Rb2PbSnCl6 (P4/mmm)

Rb2PbSnCl6 was modelled from Cs2PbSnI6 (P4/mmm; itself made from CsPbI3 by substitution) by replacing Cs by Rb, then replacing I by Cl.

VASP relaxed the cell in PBE, with PBE PAW potentials (Cl, Rb_sv, Sn_d, Pb_d), a 450 eV cutoff, Gaussian smearing of 0.02 eV. That geometry also served for the hybrid HSE06@PBE (GPAW). A copy was also relaxed with the machine-learned potential PET-OMat-S+D3(BJ).

Computing times, on virtual CPUs of a shared server
Method | k-points | One run
PBE (VASP) | 5×5×2 | not given
HSE06@PBE (GPAW) | 3×3×1 | 80 s on 4 CPUs
PET-OMat-S+D3(BJ) | n/a | under 1 s on 1 CPU
One run is the wall time to compute the 10-atom cell from scratch, at fixed geometry with those k-points, plus any analysis of its bands, orbitals and charges, which differs between methods.

A machine-learned potential finds that this structure, once disturbed, distorts and gains at least 43 meV per atom. Spin-orbit coupling is left out of the properties listed below, though the crystal holds Pb.

data_Rb2PbSnCl6
_symmetry_space_group_name_H-M 'P4/mmm'
_symmetry_Int_Tables_number 123
_cell_length_a 5.651
_cell_length_b 5.651
_cell_length_c 11.322
_cell_angle_alpha 90
_cell_angle_beta 90
_cell_angle_gamma 90
loop_
_atom_site_label
_atom_site_fract_x
_atom_site_fract_y
_atom_site_fract_z
Sn1 0 0 0.5
Cl1 0 0 0.2537
Cl2 0 0.5 0
Cl3 0 0.5 0.5
Rb1 0.5 0.5 0.2557
Pb1 0 0 0

Sn has 6 Cl at 2.79 to 2.83 Å; Pb has 6 Cl at 2.83 to 2.87 Å.

At 0 K, PET-OMat-S+D3(BJ) finds it unstable, with imaginary vibration at the zone centre (down to 34i cm⁻¹).

Band gap (eV): PBE gives 1.42, HSE06@PBE gives 1.94
Formation energy (eV/atom): PBE gives −1.460, PET-OMat-S+D3(BJ) gives −1.688
Volume per atom (Å³): PBE gives 36.15, PET-OMat-S+D3(BJ) gives 34.98
Harmonic-mean electron mass (m_e): PBE gives 0.246
Harmonic-mean hole mass (m_e): PBE gives 0.15

In PBE the gap is direct; the valence edge is mainly Cl p and Sn s; the conduction edge is mainly Sn p and Pb p.